Relaxed structures: Ni3AgCu2Sn2

In Ni3AgCu2Sn2, a fraction x of the Cu atoms was replaced by Co. Every composition used one cell of 16 atoms with 4 of these sites, and the atoms and the lattice relaxed.

Ni3AgCu2Sn2 (Pm), relaxed in PBEsol:
{"group": "Pm", "cell": {"a": 4.784, "b": 4.31, "c": 5.333, "beta": 90.81}, "sites": [["Ag", "1b", 0.8535, 0.5, 0.2495], ["Cu", "1a", 0.1351, 0, 0.7505], ["Cu", "1a", 0.1739, 0, 0.2503], ["Ni", "1a", 0.6644, 0, 0.4924], ["Ni", "1b", 0.3313, 0.5, 0.0052], ["Ni", "1b", 0.845, 0.5, 0.7506], ["Sn", "1a", 0.6473, 0, 0.9775], ["Sn", "1b", 0.3494, 0.5, 0.5239]]}

Ni3AgCu2Sn2 (Pm), relaxed in r2SCAN:
{"group": "Pm", "cell": {"a": 4.807, "b": 4.334, "c": 5.358, "beta": 90.85}, "sites": [["Ag", "1a", 0.8549, 0, 0.2502], ["Cu", "1b", 0.1339, 0.5, 0.7497], ["Cu", "1b", 0.1752, 0.5, 0.2491], ["Ni", "1a", 0.334, 0, 0.006], ["Ni", "1a", 0.8446, 0, 0.7512], ["Ni", "1b", 0.6604, 0.5, 0.4918], ["Sn", "1a", 0.349, 0, 0.526], ["Sn", "1b", 0.648, 0.5, 0.9761]]}

Ni6Ag2CoCu3Sn4 (Cm), spin-polarized, relaxed in r2SCAN (doubtful):
{"group": "Cm", "cell": {"a": 9.52, "b": 8.682, "c": 7.156, "beta": 130.97}, "sites": [["Ag", "4b", 0.2991, 0.2567, 0.7496], ["Co", "2a", 0.468, 0, 0.7528], ["Cu", "2a", 0.1901, 0, 0.2374], ["Cu", "2a", 0.1967, 0.5, 0.2633], ["Cu", "2a", 0.4681, 0.5, 0.7502], ["Ni", "2a", 0.0726, 0.5, 0.4996], ["Ni", "2a", 0.1, 0, 0.5126], ["Ni", "4b", 0.0449, 0.2497, 0.2484], ["Ni", "4b", 0.1612, 0.253, 0.9955], ["Sn", "2a", 0.3371, 0.5, 0.0309], ["Sn", "2a", 0.3376, 0, 0.0171], ["Sn", "4b", 0.4097, 0.2505, 0.4746]]}

Ni3AgCoCuSn2 (Pm), spin-polarized, relaxed in PBEsol:
{"group": "Pm", "cell": {"a": 4.713, "b": 4.286, "c": 5.342, "beta": 90.28}, "sites": [["Ag", "1a", 0.8494, 0, 0.7513], ["Co", "1b", 0.1844, 0.5, 0.748], ["Cu", "1b", 0.1422, 0.5, 0.2465], ["Ni", "1a", 0.3189, 0, 0.0062], ["Ni", "1a", 0.8345, 0, 0.2507], ["Ni", "1b", 0.6808, 0.5, 0.4978], ["Sn", "1a", 0.3415, 0, 0.4888], ["Sn", "1b", 0.6484, 0.5, 0.0108]]}

Ni3AgCoCuSn2 (Pm), spin-polarized, relaxed in r2SCAN (doubtful):
{"group": "Pm", "cell": {"a": 4.793, "b": 4.313, "c": 5.384, "beta": 90.49}, "sites": [["Ag", "1b", 0.852, 0.5, 0.7548], ["Co", "1a", 0.1786, 0, 0.7459], ["Cu", "1a", 0.1372, 0, 0.2412], ["Ni", "1a", 0.6834, 0, 0.5056], ["Ni", "1b", 0.3238, 0.5, 0.9982], ["Ni", "1b", 0.8358, 0.5, 0.2539], ["Sn", "1a", 0.6433, 0, 0.0208], ["Sn", "1b", 0.3458, 0.5, 0.4797]]}

Ni6Ag2Co3CuSn4 (Cm), spin-polarized, relaxed in r2SCAN (doubtful):
{"group": "Cm", "cell": {"a": 9.557, "b": 8.706, "c": 7.126, "beta": 131.68}, "sites": [["Ag", "4b", 0.0466, 0.2528, 0.2437], ["Co", "2a", 0.2039, 0, 0.2422], ["Co", "2a", 0.2273, 0.5, 0.2748], ["Co", "2a", 0.4487, 0.5, 0.7538], ["Cu", "2a", 0.4462, 0, 0.7547], ["Ni", "2a", 0.0844, 0, 0.4932], ["Ni", "2a", 0.0892, 0.5, 0.4975], ["Ni", "4b", 0.1648, 0.2518, 0.0039], ["Ni", "4b", 0.2943, 0.2503, 0.7441], ["Sn", "2a", 0.3077, 0, 0.9767], ["Sn", "2a", 0.3126, 0.5, 0.9817], ["Sn", "4b", 0.4343, 0.2487, 0.521]]}

Ni3AgCo2Sn2 (Pm), spin-polarized, relaxed in PBEsol:
{"group": "Pm", "cell": {"a": 4.649, "b": 4.305, "c": 5.314, "beta": 90.23}, "sites": [["Ag", "1b", 0.8389, 0.5, 0.2472], ["Co", "1a", 0.1523, 0, 0.7535], ["Co", "1a", 0.1814, 0, 0.2547], ["Ni", "1a", 0.6875, 0, 0.4997], ["Ni", "1b", 0.309, 0.5, 0.9991], ["Ni", "1b", 0.8409, 0.5, 0.7462], ["Sn", "1a", 0.6522, 0, 0.9814], ["Sn", "1b", 0.3378, 0.5, 0.5182]]}

Ni3AgCo2Sn2 (Pm), spin-polarized, relaxed in r2SCAN (doubtful):
{"group": "Pm", "cell": {"a": 4.788, "b": 4.349, "c": 5.288, "beta": 90.32}, "sites": [["Ag", "1b", 0.847, 0.5, 0.2442], ["Co", "1a", 0.1416, 0, 0.7531], ["Co", "1a", 0.1692, 0, 0.2558], ["Ni", "1a", 0.6834, 0, 0.499], ["Ni", "1b", 0.3203, 0.5, 0.0038], ["Ni", "1b", 0.8519, 0.5, 0.7431], ["Sn", "1a", 0.6372, 0, 0.9809], ["Sn", "1b", 0.3494, 0.5, 0.52]]}
